Relaxed structures: TaMoS4

Sheets with different numbers of (100) layers were taken from layered TaMoS4, stacked as in the bulk. Indices refer to the conventional cell of the ordered crystal (C2/m). On the hexagonal axes of the simpler crystal in which Mo and Ta aren't told apart, (100) is of the type {0001}. Each sheet stands free in vacuum, and its atoms and in-plane lattice relaxed.

TaMoS4 (C2/m), relaxed in r2SCAN+D3(BJ) (VASP):
{"group": "C2/m", "cell": {"a": 25.001, "b": 3.256, "c": 5.65, "beta": 102.95}, "sites": [["Mo", "4i", 0.1251, 0, 0.4604], ["S", "4i", 0.0613, 0, 0.7252], ["S", "4i", 0.0625, 0.5, 0.2333], ["S", "4i", 0.1878, 0.5, 0.358], ["S", "4i", 0.1888, 0, 0.8518], ["Ta", "4i", 0.1251, 0.5, 0.9547]]}

TaMoS4 (C2/m), relaxed in rev-vdW-DF2 (VASP):
{"group": "C2/m", "cell": {"a": 24.957, "b": 3.253, "c": 5.64, "beta": 102.9}, "sites": [["Mo", "4i", 0.1251, 0, 0.4598], ["S", "4i", 0.0605, 0, 0.7246], ["S", "4i", 0.0615, 0.5, 0.2334], ["S", "4i", 0.1887, 0.5, 0.3593], ["S", "4i", 0.1896, 0, 0.8521], ["Ta", "4i", 0.1251, 0.5, 0.9563]]}

A sheet of TaMoS4 (C2/m), 1 layer, relaxed in r2SCAN+D3(BJ) (VASP):
6
Lattice="5.6641 0 0 0 3.266 0 0 0 16.1387" pbc="T T F"
S 1.898 0 6.517
S 4.69 1.633 6.545
Mo 3.758 0 8.07
Ta 0.962 1.633 8.07
S 1.898 0 9.624
S 4.69 1.633 9.596

A sheet of TaMoS4 (C2/m), 1 layer, relaxed in rev-vdW-DF2 (VASP):
6
Lattice="5.647 0 0 0 3.2565 0 0 0 16.1387" pbc="T T F"
S 1.896 0 6.503
S 4.674 1.628 6.525
Mo 3.751 0 8.07
Ta 0.95 1.628 8.07
S 1.896 0 9.637
S 4.674 1.628 9.616

A sheet of TaMoS4 (C2/m), 2 layers, relaxed in r2SCAN+D3(BJ) (VASP):
12
Lattice="5.6549 0 0 0 3.2618 0 0 0 22.2165" pbc="T T F"
S 1.899 0 6.499
S 4.684 1.631 6.53
Mo 3.754 0 8.06
Ta 0.963 1.631 8.056
S 1.897 0 9.607
S 4.685 1.631 9.583
S 3.77 0 12.634
S 0.903 1.631 12.609
Ta 1.838 0 14.16
Mo 4.701 1.631 14.156
S 3.771 0 15.687
S 0.901 1.631 15.717

A sheet of TaMoS4 (C2/m), 2 layers, relaxed in rev-vdW-DF2 (VASP):
12
Lattice="5.6401 0 0 0 3.2545 0 0 0 22.2165" pbc="T T F"
S 1.898 0 6.495
S 4.67 1.627 6.52
Mo 3.749 0 8.071
Ta 0.952 1.627 8.066
S 1.895 0 9.633
S 4.671 1.627 9.615
S 3.762 0 12.601
S 0.898 1.627 12.583
Mo 4.684 1.627 14.146
Ta 1.841 0 14.15
S 3.763 0 15.697
S 0.895 1.627 15.722
